Relaxed structures: Y3Ir2Au

In Y3Ir2Au, every Au atom was replaced by Cu, Zn or Pd. Each began in the structure of Y3Ir2Au, and the atoms and the lattice relaxed within its symmetry.

Y3Ir2Au (P4/mmm), relaxed in PBEsol (our DFT code):
{"group": "P4/mmm", "cell": {"a": 3.368, "c": 10.787}, "sites": [["Au", "1d", 0.5, 0.5, 0.5], ["Ir", "2h", 0.5, 0.5, 0.162], ["Y", "1a", 0, 0, 0], ["Y", "2g", 0, 0, 0.3182]]}

Y3Ir2Au (P4/mmm), relaxed in LDA (VASP):
{"group": "P4/mmm", "cell": {"a": 3.34, "c": 10.706}, "sites": [["Au", "1d", 0.5, 0.5, 0.5], ["Ir", "2h", 0.5, 0.5, 0.1622], ["Y", "1a", 0, 0, 0], ["Y", "2g", 0, 0, 0.3188]]}

Y3Ir2Au (P4/mmm), relaxed in r2SCAN+D3(BJ)-ATM (our DFT code):
{"group": "P4/mmm", "cell": {"a": 3.384, "c": 10.886}, "sites": [["Au", "1d", 0.5, 0.5, 0.5], ["Ir", "2h", 0.5, 0.5, 0.1623], ["Y", "1a", 0, 0, 0], ["Y", "2g", 0, 0, 0.3179]]}

Y3Ir2Au (P4/mmm), relaxed in TM (VASP):
{"group": "P4/mmm", "cell": {"a": 3.379, "c": 10.845}, "sites": [["Au", "1d", 0.5, 0.5, 0.5], ["Ir", "2h", 0.5, 0.5, 0.162], ["Y", "1a", 0, 0, 0], ["Y", "2g", 0, 0, 0.3188]]}

Y3Ir2Au (P4/mmm), relaxed in MS-PBEl (VASP):
{"group": "P4/mmm", "cell": {"a": 3.399, "c": 10.881}, "sites": [["Au", "1d", 0.5, 0.5, 0.5], ["Ir", "2h", 0.5, 0.5, 0.1621], ["Y", "1a", 0, 0, 0], ["Y", "2g", 0, 0, 0.3185]]}

Y3Ir2Au (P4/mmm), relaxed in HSE06 (our DFT code):
{"group": "P4/mmm", "cell": {"a": 3.388, "c": 10.918}, "sites": [["Au", "1d", 0.5, 0.5, 0.5], ["Ir", "2h", 0.5, 0.5, 0.1617], ["Y", "1a", 0, 0, 0], ["Y", "2g", 0, 0, 0.3178]]}

Y3Ir2Au (P4/mmm), relaxed in BLYP (SIESTA):
{"group": "P4/mmm", "cell": {"a": 3.486, "c": 10.847}, "sites": [["Au", "1d", 0.5, 0.5, 0.5], ["Ir", "2h", 0.5, 0.5, 0.1639], ["Y", "1a", 0, 0, 0], ["Y", "2g", 0, 0, 0.3177]]}

Y3Ir2Cu (P4/mmm), relaxed in PBEsol (our DFT code):
{"group": "P4/mmm", "cell": {"a": 3.366, "c": 10.43}, "sites": [["Cu", "1d", 0.5, 0.5, 0.5], ["Ir", "2h", 0.5, 0.5, 0.1667], ["Y", "1a", 0, 0, 0], ["Y", "2g", 0, 0, 0.3277]]}

Y3Ir2Cu (P4/mmm), relaxed in LDA (VASP):
{"group": "P4/mmm", "cell": {"a": 3.341, "c": 10.319}, "sites": [["Cu", "1d", 0.5, 0.5, 0.5], ["Ir", "2h", 0.5, 0.5, 0.1672], ["Y", "1a", 0, 0, 0], ["Y", "2g", 0, 0, 0.3288]]}

Y3Ir2Cu (P4/mmm), relaxed in r2SCAN+D3(BJ)-ATM (our DFT code):
{"group": "P4/mmm", "cell": {"a": 3.387, "c": 10.486}, "sites": [["Cu", "1d", 0.5, 0.5, 0.5], ["Ir", "2h", 0.5, 0.5, 0.1668], ["Y", "1a", 0, 0, 0], ["Y", "2g", 0, 0, 0.3277]]}

Y3Ir2Cu (P4/mmm), relaxed in HSE06 (our DFT code):
{"group": "P4/mmm", "cell": {"a": 3.378, "c": 10.695}, "sites": [["Cu", "1d", 0.5, 0.5, 0.5], ["Ir", "2h", 0.5, 0.5, 0.1651], ["Y", "1a", 0, 0, 0], ["Y", "2g", 0, 0, 0.3235]]}

Y3Ir2Cu (P4/mmm), relaxed in BLYP (SIESTA):
{"group": "P4/mmm", "cell": {"a": 3.468, "c": 10.572}, "sites": [["Cu", "1d", 0.5, 0.5, 0.5], ["Ir", "2h", 0.5, 0.5, 0.1681], ["Y", "1a", 0, 0, 0], ["Y", "2g", 0, 0, 0.3269]]}

Y3Ir2Zn (P4/mmm), relaxed in PBEsol (our DFT code):
{"group": "P4/mmm", "cell": {"a": 3.413, "c": 10.389}, "sites": [["Ir", "2h", 0.5, 0.5, 0.1644], ["Y", "1a", 0, 0, 0], ["Y", "2g", 0, 0, 0.3227], ["Zn", "1d", 0.5, 0.5, 0.5]]}

Y3Ir2Zn (P4/mmm), relaxed in LDA (VASP):
{"group": "P4/mmm", "cell": {"a": 3.387, "c": 10.273}, "sites": [["Ir", "2h", 0.5, 0.5, 0.1647], ["Y", "1a", 0, 0, 0], ["Y", "2g", 0, 0, 0.3241], ["Zn", "1d", 0.5, 0.5, 0.5]]}

Y3Ir2Zn (P4/mmm), relaxed in r2SCAN+D3(BJ)-ATM (our DFT code):
{"group": "P4/mmm", "cell": {"a": 3.428, "c": 10.479}, "sites": [["Ir", "2h", 0.5, 0.5, 0.1645], ["Y", "1a", 0, 0, 0], ["Y", "2g", 0, 0, 0.3231], ["Zn", "1d", 0.5, 0.5, 0.5]]}

Y3Ir2Zn (P4/mmm), relaxed in HSE06 (our DFT code):
{"group": "P4/mmm", "cell": {"a": 3.414, "c": 10.693}, "sites": [["Ir", "2h", 0.5, 0.5, 0.1629], ["Y", "1a", 0, 0, 0], ["Y", "2g", 0, 0, 0.3197], ["Zn", "1d", 0.5, 0.5, 0.5]]}

Y3Ir2Zn (P4/mmm), relaxed in BLYP (SIESTA):
{"group": "P4/mmm", "cell": {"a": 3.514, "c": 10.535}, "sites": [["Ir", "2h", 0.5, 0.5, 0.1664], ["Y", "1a", 0, 0, 0], ["Y", "2g", 0, 0, 0.3217], ["Zn", "1d", 0.5, 0.5, 0.5]]}

Y3Ir2Pd (P4/mmm), relaxed in PBEsol (our DFT code):
{"group": "P4/mmm", "cell": {"a": 3.368, "c": 10.495}, "sites": [["Ir", "2h", 0.5, 0.5, 0.1664], ["Pd", "1d", 0.5, 0.5, 0.5], ["Y", "1a", 0, 0, 0], ["Y", "2g", 0, 0, 0.3269]]}

Y3Ir2Pd (P4/mmm), relaxed in LDA (VASP):
{"group": "P4/mmm", "cell": {"a": 3.341, "c": 10.407}, "sites": [["Ir", "2h", 0.5, 0.5, 0.1667], ["Pd", "1d", 0.5, 0.5, 0.5], ["Y", "1a", 0, 0, 0], ["Y", "2g", 0, 0, 0.3276]]}

Y3Ir2Pd (P4/mmm), relaxed in r2SCAN+D3(BJ)-ATM (our DFT code):
{"group": "P4/mmm", "cell": {"a": 3.383, "c": 10.595}, "sites": [["Ir", "2h", 0.5, 0.5, 0.1665], ["Pd", "1d", 0.5, 0.5, 0.5], ["Y", "1a", 0, 0, 0], ["Y", "2g", 0, 0, 0.3265]]}

Y3Ir2Pd (P4/mmm), relaxed in MS-PBEl (VASP):
{"group": "P4/mmm", "cell": {"a": 3.404, "c": 10.586}, "sites": [["Ir", "2h", 0.5, 0.5, 0.1661], ["Pd", "1d", 0.5, 0.5, 0.5], ["Y", "1a", 0, 0, 0], ["Y", "2g", 0, 0, 0.3263]]}

Y3Ir2Pd (P4/mmm), relaxed in HSE06 (our DFT code):
{"group": "P4/mmm", "cell": {"a": 3.358, "c": 10.816}, "sites": [["Ir", "2h", 0.5, 0.5, 0.1659], ["Pd", "1d", 0.5, 0.5, 0.5], ["Y", "1a", 0, 0, 0], ["Y", "2g", 0, 0, 0.324]]}

Y3Ir2Pd (P4/mmm), relaxed in BLYP (SIESTA):
{"group": "P4/mmm", "cell": {"a": 3.474, "c": 10.707}, "sites": [["Ir", "2h", 0.5, 0.5, 0.1664], ["Pd", "1d", 0.5, 0.5, 0.5], ["Y", "1a", 0, 0, 0], ["Y", "2g", 0, 0, 0.3246]]}

Y3Ir2Zn (P4/mmm), held on the lattice of Y3Ir2Au, relaxed in r2SCAN (our DFT code):
{"group": "P4/mmm", "cell": {"a": 3.396, "c": 10.911}, "sites": [["Ir", "2h", 0.5, 0.5, 0.1633], ["Y", "1a", 0, 0, 0], ["Y", "2g", 0, 0, 0.3185], ["Zn", "1d", 0.5, 0.5, 0.5]]}

Y3Ir2Zn (P4/mmm), held on the lattice of Y3Ir2Au, relaxed in PBEsol (our DFT code):
{"group": "P4/mmm", "cell": {"a": 3.368, "c": 10.787}, "sites": [["Ir", "2h", 0.5, 0.5, 0.1633], ["Y", "1a", 0, 0, 0], ["Y", "2g", 0, 0, 0.3192], ["Zn", "1d", 0.5, 0.5, 0.5]]}

Y3Ir2Zn (P4/mmm), held on the lattice of Y3Ir2Au, relaxed in LDA (VASP):
{"group": "P4/mmm", "cell": {"a": 3.341, "c": 10.704}, "sites": [["Ir", "2h", 0.5, 0.5, 0.1637], ["Y", "1a", 0, 0, 0], ["Y", "2g", 0, 0, 0.3206], ["Zn", "1d", 0.5, 0.5, 0.5]]}

Y3Ir2Zn (P4/mmm), held on the lattice of Y3Ir2Au, relaxed in r2SCAN+D3(BJ)-ATM (our DFT code):
{"group": "P4/mmm", "cell": {"a": 3.384, "c": 10.883}, "sites": [["Ir", "2h", 0.5, 0.5, 0.1635], ["Y", "1a", 0, 0, 0], ["Y", "2g", 0, 0, 0.3191], ["Zn", "1d", 0.5, 0.5, 0.5]]}

Y3Ir2Zn (P4/mmm), held on the lattice of Y3Ir2Au, relaxed in HSE06 (our DFT code):
{"group": "P4/mmm", "cell": {"a": 3.389, "c": 10.908}, "sites": [["Ir", "2h", 0.5, 0.5, 0.1624], ["Y", "1a", 0, 0, 0], ["Y", "2g", 0, 0, 0.3178], ["Zn", "1d", 0.5, 0.5, 0.5]]}

Y3Ir2Zn (P4/mmm), held on the lattice of Y3Ir2Au, relaxed in BLYP (SIESTA):
{"group": "P4/mmm", "cell": {"a": 3.485, "c": 10.847}, "sites": [["Ir", "2h", 0.5, 0.5, 0.1647], ["Y", "1a", 0, 0, 0], ["Y", "2g", 0, 0, 0.3184], ["Zn", "1d", 0.5, 0.5, 0.5]]}
